Relaxed structures: MnCoRuSn

In MnCoRuSn, every Ru atom was replaced by Fe, Rh or Ir. Each began in the structure of MnCoRuSn, and the atoms and the lattice relaxed within its symmetry.

MnCoRuSn (Pmmm), spin-polarized, relaxed in OFR2 (VASP):
{"group": "Pmmm", "cell": {"a": 3.125, "b": 4.203, "c": 4.255}, "sites": [["Co", "1d", 0.5, 0, 0.5], ["Mn", "1a", 0, 0, 0], ["Ru", "1f", 0.5, 0.5, 0], ["Sn", "1g", 0, 0.5, 0.5]]}

MnFeCoSn (Pmmm), spin-polarized, relaxed in OFR2 (VASP):
{"group": "Pmmm", "cell": {"a": 3.644, "b": 3.763, "c": 3.904}, "sites": [["Co", "1d", 0.5, 0, 0.5], ["Fe", "1f", 0.5, 0.5, 0], ["Mn", "1a", 0, 0, 0], ["Sn", "1g", 0, 0.5, 0.5]]}

MnFeCoSn (Pmmm), spin-polarized, relaxed in r2SCAN (our DFT code) (doubtful):
{"group": "Pmmm", "cell": {"a": 3.817, "b": 3.833, "c": 3.904}, "sites": [["Co", "1d", 0.5, 0, 0.5], ["Fe", "1f", 0.5, 0.5, 0], ["Mn", "1a", 0, 0, 0], ["Sn", "1g", 0, 0.5, 0.5]]}

MnFeCoSn (Pmmm), spin-polarized, relaxed in HSE06 (our DFT code) (doubtful):
{"group": "Pmmm", "cell": {"a": 3.919, "b": 3.955, "c": 4.0}, "sites": [["Co", "1f", 0.5, 0.5, 0], ["Fe", "1g", 0, 0.5, 0.5], ["Mn", "1a", 0, 0, 0], ["Sn", "1d", 0.5, 0, 0.5]]}

MnCoRhSn (Pmmm), spin-polarized, relaxed in OFR2 (VASP):
{"group": "Pmmm", "cell": {"a": 3.254, "b": 4.165, "c": 4.191}, "sites": [["Co", "1d", 0.5, 0, 0.5], ["Mn", "1a", 0, 0, 0], ["Rh", "1f", 0.5, 0.5, 0], ["Sn", "1g", 0, 0.5, 0.5]]}

MnCoRhSn (Pmmm), spin-polarized, relaxed in r2SCAN (our DFT code) (doubtful: it relaxed to a cell whose proportions differ from the given one's by over 8%):
{"group": "Pmmm", "cell": {"a": 3.211, "b": 4.263, "c": 4.268}, "sites": [["Co", "1f", 0.5, 0.5, 0], ["Mn", "1a", 0, 0, 0], ["Rh", "1d", 0.5, 0, 0.5], ["Sn", "1g", 0, 0.5, 0.5]]}

MnCoRhSn (Pmmm), spin-polarized, relaxed in HSE06 (our DFT code) (doubtful):
{"group": "Pmmm", "cell": {"a": 3.247, "b": 4.324, "c": 4.337}, "sites": [["Co", "1f", 0.5, 0.5, 0], ["Mn", "1a", 0, 0, 0], ["Rh", "1d", 0.5, 0, 0.5], ["Sn", "1g", 0, 0.5, 0.5]]}

MnCoIrSn (Pmmm), spin-polarized, relaxed in OFR2 (VASP):
{"group": "Pmmm", "cell": {"a": 3.394, "b": 4.081, "c": 4.149}, "sites": [["Co", "1d", 0.5, 0, 0.5], ["Ir", "1f", 0.5, 0.5, 0], ["Mn", "1a", 0, 0, 0], ["Sn", "1g", 0, 0.5, 0.5]]}

MnCoIrSn (Pmmm), spin-polarized, relaxed in r2SCAN (our DFT code) (doubtful: it relaxed to a cell whose proportions differ from the given one's by over 8%):
{"group": "Pmmm", "cell": {"a": 3.238, "b": 4.237, "c": 4.287}, "sites": [["Co", "1d", 0.5, 0, 0.5], ["Ir", "1f", 0.5, 0.5, 0], ["Mn", "1a", 0, 0, 0], ["Sn", "1g", 0, 0.5, 0.5]]}

MnFeCoSn (Pmmm), held on the lattice of MnCoRuSn, spin-polarized, relaxed in PBEsol (our DFT code):
{"group": "Pmmm", "cell": {"a": 3.134, "b": 4.18, "c": 4.239}, "sites": [["Co", "1d", 0.5, 0, 0.5], ["Fe", "1f", 0.5, 0.5, 0], ["Mn", "1a", 0, 0, 0], ["Sn", "1g", 0, 0.5, 0.5]]}

MnFeCoSn (Pmmm), held on the lattice of MnCoRuSn, spin-polarized, relaxed in OFR2 (VASP):
{"group": "Pmmm", "cell": {"a": 3.125, "b": 4.203, "c": 4.255}, "sites": [["Co", "1d", 0.5, 0, 0.5], ["Fe", "1f", 0.5, 0.5, 0], ["Mn", "1a", 0, 0, 0], ["Sn", "1g", 0, 0.5, 0.5]]}

MnFeCoSn (Pmmm), held on the lattice of MnCoRuSn, spin-polarized, relaxed in r2SCAN (our DFT code) (doubtful):
{"group": "Pmmm", "cell": {"a": 3.144, "b": 4.282, "c": 4.285}, "sites": [["Co", "1d", 0.5, 0, 0.5], ["Fe", "1f", 0.5, 0.5, 0], ["Mn", "1a", 0, 0, 0], ["Sn", "1g", 0, 0.5, 0.5]]}

MnFeCoSn (Pmmm), held on the lattice of MnCoRuSn, spin-polarized, relaxed in HSE06 (our DFT code) (doubtful):
{"group": "Pmmm", "cell": {"a": 3.195, "b": 4.316, "c": 4.363}, "sites": [["Co", "1f", 0.5, 0.5, 0], ["Fe", "1d", 0.5, 0, 0.5], ["Mn", "1a", 0, 0, 0], ["Sn", "1g", 0, 0.5, 0.5]]}
